Ta3Nb4N7 (I4/mmm)

The starting structure is that of NbN (Fm-3m), with 3/7 of the Nb replaced by Ta in one ordered arrangement.

Structure relaxed by PBE in the program VASP. Relaxed separately: the machine-learned potential PET-OMat-S.

Computing times, on virtual CPUs of a shared server
Method | k-points | One run
PBE (VASP) | 10×10×10 | 4 min on 8 CPUs
TPSS (VASP) | 10×10×10 | 7.1 min on 16 CPUs
PET-OMat-S | n/a | under 1 s on 1 CPU
One run is the wall time to compute the 14-atom cell from scratch, at fixed geometry with those k-points, plus any analysis of its bands, orbitals and charges, which differs between methods.

The density of states is a broadened average over interpolated bands, and can be 20% or more from the value at the Fermi level itself. The k-mesh alone can make changes of about 3% in the density of states, so its trend here is hardly resolved.

The crystal is tetragonal (I4/mmm). Its primitive cell in fractional coordinates:
a, b, c = 3.11, 3.11, 15.81 Å; α, β, γ = 95.64°, 84.36°, 90°
N 0.6461 0.3539 0.7078
N 0.068 0.932 0.864
N 0.5 0.5 0
N 0.932 0.068 0.136
N 0.3539 0.6461 0.2922
N 0.7911 0.2089 0.4178
N 0.2089 0.7911 0.5822
Nb 0.5738 0.4262 0.8524
Nb 0.4262 0.5738 0.1476
Nb 0.281 0.719 0.4381
Nb 0.719 0.281 0.5619
Ta 0 0 0
Ta 0.8617 0.1383 0.2766
Ta 0.1383 0.8617 0.7234

Method | Formation energy (eV/atom) | Volume per atom (Å³) | Bulk modulus (GPa) | Density of states within 0.4 eV of E_F (states/eV per atom)
PBE | −0.970 | 10.81 | n/a | 0.45
PET-OMat-S | −0.984 | 10.97 | 300 | n/a

It has no band gap in PBE, and the states at the Fermi level are mainly Nb d and Ta d.

At 0 K, PET-OMat-S finds it unstable, with imaginary vibration in a supercell of 56 atoms (down to 126i cm⁻¹).